Relaxed structures: Na2MnSiO4

In Na2MnSiO4, one Na atom in 8 (site 1 of 2) was replaced by Li or Sr. All runs used one cell of 32 atoms, in which the atoms and the lattice relaxed.

Na2MnSiO4 (Pc), spin-polarized, relaxed in r2SCAN+rVV10:
{"group": "Pc", "cell": {"a": 5.292, "b": 5.6, "c": 8.715, "beta": 127.16}, "sites": [["Mn", "2a", 0.2644, 0.3187, 0.7533], ["Na", "2a", 0.0007, 0.1673, 0.0003], ["Na", "2a", 0.7493, 0.319, 0.245], ["O", "2a", 0.2366, 0.3313, 0.305], ["O", "2a", 0.4123, 0.0975, 0.9776], ["O", "2a", 0.58, 0.2956, 0.6931], ["O", "2a", 0.8438, 0.2031, 0.52], ["Si", "2a", 0.5155, 0.1837, 0.4987]]}

Na2MnSiO4 (Pc), spin-polarized, relaxed in HISS:
{"group": "Pc", "cell": {"a": 5.328, "b": 5.629, "c": 8.737, "beta": 127.31}, "sites": [["Mn", "2a", 0.2645, 0.318, 0.753], ["Na", "2a", 0.0017, 0.162, 0.0003], ["Na", "2a", 0.75, 0.3189, 0.2452], ["O", "2a", 0.2398, 0.3324, 0.307], ["O", "2a", 0.4134, 0.0936, 0.9767], ["O", "2a", 0.5777, 0.2949, 0.6914], ["O", "2a", 0.8401, 0.2048, 0.5205], ["Si", "2a", 0.5153, 0.1848, 0.4987]]}

Li substituting for Na (site 1 of 2) in Na2MnSiO4 (Pc), 1 in 8, spin-polarized, relaxed in r2SCAN:
32
Lattice="-5.2834 -5.639 -0.0063 5.2756 -5.6316 -0.0122 -5.2487 0.0079 6.8496" pbc="T T T"
Na -0.02 -10.275 0.003
O -0.9 -6.581 0.144
O -0.981 -1.039 0.152
O -3.196 -7.296 1.32
O 2.018 -7.339 1.319
Na -2.723 -9.487 1.633
Na -2.513 -3.842 1.634
Mn 0.027 -7.422 1.741
Mn 0.081 -1.809 1.691
O -0.234 -3.821 1.962
O -0.47 -9.35 2.17
O -5.577 -6.18 3.238
O -0.339 -6.17 3.291
Na -2.634 -6.547 3.422
Si -5.174 -4.603 3.446
Si 0.12 -4.599 3.379
Na -2.599 -0.939 3.413
O -3.548 -4.453 3.504
O -3.546 -10.153 3.58
O -0.618 -3.907 4.67
O -5.764 -4.074 4.894
Na -5.258 -7.412 5.101
Mn -2.506 -9.485 5.157
Mn -2.594 -3.839 5.162
Na -5.216 -1.823 5.152
O -2.972 -7.533 5.487
O -2.894 -1.855 5.513
O -8.331 -5.08 6.684
O -3.149 -5.129 6.65
Si -2.581 -6.666 6.823
Si -7.784 -6.612 6.835
Li -5.165 -4.874 6.781

Li substituting for Na (site 1 of 2) in Na2MnSiO4 (Pc), 1 in 8, spin-polarized, relaxed in PBEsol:
32
Lattice="-5.2955 -5.6275 -0.0046 5.2878 -5.6202 -0.0101 -5.2605 0.0057 6.8346" pbc="T T T"
Na -0.013 -10.252 0.003
O -0.902 -6.573 0.163
O -0.983 -1.041 0.167
O -3.231 -7.275 1.323
O 2.003 -7.322 1.324
Na -2.718 -9.458 1.63
Na -2.519 -3.828 1.634
Mn 0.032 -7.408 1.736
Mn 0.078 -1.807 1.689
O -0.229 -3.807 1.936
O -0.462 -9.317 2.164
O -5.59 -6.175 3.219
O -0.33 -6.167 3.275
Na -2.628 -6.54 3.416
Si -5.186 -4.592 3.443
Si 0.12 -4.585 3.365
Na -2.602 -0.936 3.406
O -3.552 -4.442 3.516
O -3.552 -10.116 3.584
O -0.64 -3.9 4.656
O -5.794 -4.076 4.896
Mn -2.504 -9.471 5.146
Na -5.263 -7.401 5.095
Na -5.222 -1.833 5.145
Mn -2.594 -3.839 5.158
O -2.973 -7.536 5.47
O -2.897 -1.871 5.494
O -3.161 -5.115 6.627
O -8.346 -5.064 6.656
Si -2.589 -6.658 6.81
Si -7.805 -6.605 6.822
Li -5.181 -4.855 6.788

Li substituting for Na (site 1 of 2) in Na2MnSiO4 (Pc), 1 in 8, spin-polarized, relaxed in r2SCAN+rVV10:
32
Lattice="-5.2619 -5.6204 -0.0039 5.2527 -5.6117 -0.0115 -5.2277 0.0054 6.8201" pbc="T T T"
Na -0.029 -10.226 0.002
O -0.893 -6.547 0.147
O -0.971 -1.029 0.146
O -3.181 -7.277 1.322
O 2.013 -7.319 1.32
Na -2.712 -9.458 1.627
Na -2.498 -3.832 1.627
Mn 0.024 -7.403 1.734
Mn 0.078 -1.809 1.683
O -0.226 -3.824 1.931
O -0.477 -9.324 2.161
O -5.559 -6.168 3.229
O -0.345 -6.156 3.284
Na -2.627 -6.535 3.41
Si -5.153 -4.593 3.434
Si 0.121 -4.588 3.358
Na -2.587 -0.946 3.398
O -3.528 -4.445 3.483
O -3.525 -10.127 3.563
O -0.615 -3.883 4.642
O -5.733 -4.06 4.885
Mn -2.494 -9.453 5.138
Na -5.239 -7.381 5.087
Mn -2.586 -3.827 5.142
Na -5.191 -1.82 5.13
O -2.966 -7.507 5.46
O -2.885 -1.847 5.485
O -3.144 -5.109 6.628
O -8.31 -5.06 6.661
Si -7.755 -6.587 6.81
Si -2.572 -6.643 6.795
Li -5.146 -4.84 6.779

Li substituting for Na (site 1 of 2) in Na2MnSiO4 (Pc), 1 in 8, spin-polarized, relaxed in HISS:
32
Lattice="-5.2799 -5.6391 -0.015 5.2706 -5.6303 -0.0168 -5.2418 0.0153 6.8776" pbc="T T T"
Na -0.009 -10.289 0.009
O -0.9 -6.598 0.111
O -0.992 -1.04 0.153
O -3.176 -7.294 1.304
O 2.016 -7.331 1.304
Na -2.731 -9.499 1.633
Na -2.513 -3.845 1.637
Mn 0.023 -7.398 1.741
Mn 0.088 -1.791 1.696
O -0.262 -3.775 2.048
O -0.463 -9.34 2.179
O -5.566 -6.16 3.244
O -0.339 -6.149 3.299
Na -2.633 -6.532 3.426
Si -5.168 -4.592 3.448
Si 0.114 -4.588 3.418
Na -2.599 -0.928 3.425
O -3.553 -4.444 3.511
O -3.555 -10.147 3.589
O -0.602 -3.932 4.728
O -5.756 -4.067 4.888
Na -5.248 -7.424 5.096
Mn -2.51 -9.481 5.167
Mn -2.593 -3.832 5.171
Na -5.22 -1.798 5.173
O -2.96 -7.522 5.515
O -2.896 -1.847 5.548
O -8.303 -5.084 6.708
O -3.147 -5.132 6.666
Li -5.148 -4.925 6.682
Si -2.579 -6.658 6.844
Si -7.77 -6.61 6.85

Sr substituting for Na (site 1 of 2) in Na2MnSiO4 (Pc), 1 in 8, spin-polarized, relaxed in r2SCAN:
32
Lattice="-5.3788 -5.6931 -0.0075 5.3811 -5.6952 0.0056 -5.3363 0.0023 7.0311" pbc="T T T"
Sr -0.067 -4.711 0.009
O -0.952 -6.981 0.129
O -0.958 -1.22 0.15
O 2.066 -7.351 1.344
O -3.32 -7.341 1.33
Na -2.533 -9.522 1.75
Mn 0.09 -7.574 1.797
Na -2.791 -3.842 1.799
Mn 0.068 -1.746 1.825
O -0.231 -9.557 2.114
O -0.422 -3.728 2.222
O -0.333 -6.205 3.248
O -5.721 -6.222 3.399
Na -2.658 -6.606 3.518
Si -5.263 -4.65 3.509
Si 0.091 -4.64 3.506
Na -2.673 -0.909 3.514
O -3.657 -10.206 3.612
O -3.651 -4.556 3.771
O -6.036 -3.951 4.789
O -0.573 -4.105 4.905
Mn -2.681 -9.531 5.238
Na -5.308 -7.623 5.193
Na -5.353 -1.742 5.164
Mn -2.55 -3.855 5.31
O -3.016 -7.563 5.673
O -3.05 -1.887 5.674
O -2.955 -5.157 6.89
O -8.15 -5.139 6.857
Na -5.271 -10.517 7.023
Si -7.925 -6.775 7.007
Si -2.54 -6.76 7.03

Sr substituting for Na (site 1 of 2) in Na2MnSiO4 (Pc), 1 in 8, spin-polarized, relaxed in PBEsol:
32
Lattice="-5.3819 -5.6848 -0.0072 5.3866 -5.6892 0.0128 -5.336 -0.0012 7.0041" pbc="T T T"
Sr -0.073 -4.724 0.015
O -0.94 -6.987 0.145
O -0.956 -1.207 0.157
O -3.335 -7.33 1.333
O 2.059 -7.343 1.358
Na -2.541 -9.502 1.754
Mn 0.101 -7.561 1.798
Na -2.774 -3.826 1.8
Mn 0.074 -1.746 1.799
O -0.235 -9.522 2.112
O -0.404 -3.712 2.201
O -0.326 -6.203 3.229
O -5.714 -6.226 3.361
Na -2.652 -6.602 3.508
Si -5.264 -4.644 3.495
Si 0.088 -4.629 3.501
Na -2.663 -0.903 3.502
O -3.657 -10.179 3.638
O -3.645 -4.545 3.763
O -6.046 -3.966 4.79
O -0.614 -4.102 4.892
Na -5.346 -1.757 5.143
Mn -2.666 -9.525 5.238
Na -5.305 -7.628 5.166
Mn -2.574 -3.855 5.304
O -3.008 -7.577 5.649
O -3.037 -1.896 5.638
O -8.128 -5.13 6.83
O -2.975 -5.153 6.86
Na -5.261 -10.491 6.998
Si -7.919 -6.776 6.982
Si -2.542 -6.758 7.009

Sr substituting for Na (site 1 of 2) in Na2MnSiO4 (Pc), 1 in 8, spin-polarized, relaxed in r2SCAN+rVV10:
32
Lattice="-5.349 -5.6603 -0.0078 5.3525 -5.6636 0.0034 -5.3086 0.0043 7.0228" pbc="T T T"
Sr -0.065 -4.657 0.004
O -0.938 -6.93 0.121
O -0.94 -1.223 0.143
O -3.297 -7.303 1.332
O 2.064 -7.315 1.346
Na -2.509 -9.473 1.745
Mn 0.089 -7.53 1.788
Na -2.784 -3.83 1.801
Mn 0.066 -1.733 1.83
O -0.22 -9.511 2.1
O -0.438 -3.705 2.222
O -0.341 -6.179 3.245
O -5.703 -6.193 3.404
Na -2.646 -6.585 3.513
Si -5.235 -4.623 3.506
Si 0.088 -4.616 3.499
Na -2.665 -0.917 3.507
O -3.63 -10.152 3.59
O -3.624 -4.54 3.772
O -6.007 -3.911 4.777
O -0.557 -4.083 4.906
Mn -2.675 -9.476 5.223
Na -5.282 -7.572 5.189
Na -5.325 -1.722 5.153
Mn -2.531 -3.831 5.305
O -3.007 -7.513 5.662
O -3.042 -1.871 5.665
O -8.115 -5.095 6.852
O -2.933 -5.117 6.89
Na -5.236 -10.454 7.012
Si -7.884 -6.73 6.998
Si -2.523 -6.72 7.021
